Computed properties of CsLiTlBi (R3m)

The starting structure is a calculated one from the Alexandria database (agm005212454).

How was it computed?
VASP relaxed the cell in r2SCAN, with PBE PAW potentials (Li_sv, Cs_sv, Tl_d, Bi_d), a 520 eV cutoff, Gaussian smearing of 0.1 eV. A copy was also relaxed with PBEsol (GPAW) and the machine-learned potential MACE-MPA-0.

Computing times, on virtual CPUs of a shared Intel Xeon server
Method | k-points | One run
r2SCAN (VASP) | 9×9×9 | not given
r2SCAN (GPAW) | 9×9×9 | 4 min on 8 CPUs
PBEsol (GPAW) | 9×9×9 | 3.3 min on 2 CPUs
MS2 (GPAW) | 9×9×9 | 4.8 min on 6 CPUs
MGGAC (VASP) | 9×9×9 | not given
HSE06 (VASP) | 5×5×5 | not given
HSE12 (VASP) | 4×4×4 | not given
MACE-MPA-0 | n/a | under 1 s on 1 CPU
One run is the wall time to compute the 4-atom cell from scratch, at fixed geometry with those k-points, plus any analysis of its bands, orbitals and charges, which differs between methods. Semilocal runs correct the energies, forces and stresses of HSE12 (VASP) for a coarse k-mesh, and a single run's time leaves them out.

Spin-orbit coupling is left out of the properties listed below, though the crystal holds Bi and Tl.

Where are the atoms?
The crystal is trigonal (R3m). Its primitive cell in JSON:
{"lattice_angstrom": [[-2.4621, 4.2645, 0.0], [2.4621, 4.2645, 0.0], [-2.4621, -1.4215, -7.1962]], "species": ["Li", "Cs", "Tl", "Bi"], "fractional": [[0.807, 0.3859, 0.5789], [0.9987, 0.0025, 0.0038], [0.2093, 0.5813, 0.372], [0.4643, 0.0714, 0.6071]]}

What is known of its stability?
At 0 K, PBEsol finds no imaginary vibration at the zone centre.

What does the calculation predict?
Band gap (eV): r2SCAN gives 0.61, PBEsol gives 0.32
Formation energy (eV/atom): r2SCAN gives −0.459, PBEsol gives −0.362, MACE-MPA-0 gives −0.344
Volume per atom (Å³): r2SCAN gives 37.78, PBEsol gives 36.19, MACE-MPA-0 gives 38.81
Bulk modulus (GPa): MACE-MPA-0 gives 15
Harmonic-mean electron mass (m_e): r2SCAN gives 0.279, PBEsol gives 0.252
Harmonic-mean hole mass (m_e): r2SCAN gives 0.39, PBEsol gives 0.34

In r2SCAN the gap is indirect; the valence edge is mainly Bi p.